Relaxed structures: MnAs2O6

In MnAs2O6, every Mn atom was replaced by Ni, Sr, Cd or Pb. Each began in the structure of MnAs2O6, and the atoms and the lattice relaxed within its symmetry.

NiAs2O6 (P-31m), spin-polarized, relaxed in PBE (VASP):
{"group": "P-31m", "cell": {"a": 4.851, "c": 4.482}, "sites": [["As", "2d", "1/3", "2/3", 0.5], ["Ni", "1a", 0, 0, 0], ["O", "6k", 0, 0.3609, 0.7293]]}
